Crystal record: Cu2AgTaS2Te2 (P2)

Cu2AgTaS2Te2 was derived from Cu3TaS2Te2 (Cmm2; itself made from Cu3TaTe4 by substitution) by replacing 33.3% of the Cu by Ag in an ordered pattern.

GPAW relaxed the cell in PBE, with GPAW's PBE PAW data sets, plane waves to 550 eV, Gaussian smearing of 0.02 eV. That geometry also served for the hybrid PBE0 (VASP) and r2SCAN (VASP). A copy was also relaxed with the machine-learned potential PET-OMat-S.

Computing times, on virtual CPUs of a shared server
Method | k-points | One run
PBE (GPAW) | 4×4×4 | 1.9 min on 2 CPUs
r2SCAN (VASP) | 4×4×4 | not given
PBE0 (VASP) | 2×2×2 | not given
PET-OMat-S | n/a | under 1 s on 1 CPU
One run is the wall time to compute the 8-atom cell from scratch, at fixed geometry with those k-points, plus any analysis of its bands, orbitals and charges, which differs between methods.

Spin-orbit coupling is left out of the properties listed below, though the crystal holds Te. The formation energy's elemental references include the S8 molecule.

Monoclinic, P2 (No. 3), with a = 5.823 Å, b = 5.799 Å, c = 6.229 Å, β = 93.6°
S 2e (0.773, 0.756, 0.198)
Ag 1b (0, 0.991, 1/2)
Cu 1a (0, 0.503, 0), 1c (1/2, 0.980, 0)
Te 2e (0.281, 0.260, 0.251)
Ta 1a (0, 0.994, 0)

Band gap (eV): PBE gives 1.32, PBE0 gives 2.82, r2SCAN gives 1.51
Formation energy (eV/atom): PBE gives −0.440, PET-OMat-S gives −0.445
Volume per atom (Å³): PBE gives 26.24, PET-OMat-S gives 25.96
Bulk modulus (GPa): PET-OMat-S gives 30
Harmonic-mean hole mass (m_e): PBE gives 0.58

In PBE the gap is indirect; the valence edge is mainly Te p and Cu d. LDA in the program VASP disagrees on the volume per atom, giving 23.40 Å³.

At 0 K, PET-OMat-S finds no imaginary vibration in a supercell of 64 atoms. Its PBE energy of mixing from Cu3TaS2Te2 and Ag3TaS2Te2 in the Cmm2 structure is −9 meV/atom.